Computed properties of MgAg2SiSe4 (I-4)

This crystal was modelled from MgAg2SiS4 (I-4; itself made from AgInTe2 by substitution) by replacing S by Se.

How was it computed?
We optimised the atoms and lattice with plane-wave PBEsol in VASP, keeping the symmetry. We then ran the hybrid HSE06@PBE (GPAW) and MS2 (VASP) on the result. For comparison we relaxed it with the machine-learned potential MACE-MPA-0.

Computing times, on virtual CPUs of a shared server
Method | k-points | One run
PBEsol (VASP) | 7×7×7 | not given
MS2 (VASP) | 7×7×7 | not given
HSE06@PBE (GPAW) | 4×4×4 | 8.1 min on 6 CPUs
MACE-MPA-0 | n/a | 8.5 s on 1 CPU
One run is the wall time to compute the 8-atom cell from scratch, at fixed geometry with those k-points, plus any analysis of its bands, orbitals and charges, which differs between methods.

Where are the atoms?
data_MgAg2SiSe4
_symmetry_space_group_name_H-M 'I-4'
_symmetry_Int_Tables_number 82
_cell_length_a 5.893
_cell_length_b 5.893
_cell_length_c 11.294
_cell_angle_alpha 90
_cell_angle_beta 90
_cell_angle_gamma 90
loop_
_atom_site_label
_atom_site_fract_x
_atom_site_fract_y
_atom_site_fract_z
Mg1 0.5 0 0.25
Si1 0 0 0.5
Se1 0.2275 0.2239 0.3834
Ag1 0 0 0
Ag2 0 0.5 0.25

Mg has 4 Se at 2.57 Å; Si has 4 Se at 2.30 Å; Ag has 4 Se at 2.59 to 2.64 Å.

What does the calculation predict?
Band gap (eV): PBEsol gives 1.04, HSE06@PBE gives 2.13, MS2 gives 1.52
Formation energy (eV/atom): PBEsol gives −0.485, MACE-MPA-0 gives −0.532
Volume per atom (Å³): PBEsol gives 24.51, MACE-MPA-0 gives 25.87
Bulk modulus (GPa): MACE-MPA-0 gives 47
Harmonic-mean electron mass (m_e): PBEsol gives 0.126, MS2 gives 0.163

In PBEsol the gap is nearly direct; the valence edge is mainly Se p and Ag d; the conduction edge is mainly Se s and Ag s.

What is known of its stability?
At 0 K, MACE-MPA-0 finds no imaginary vibration in a supercell of 64 atoms.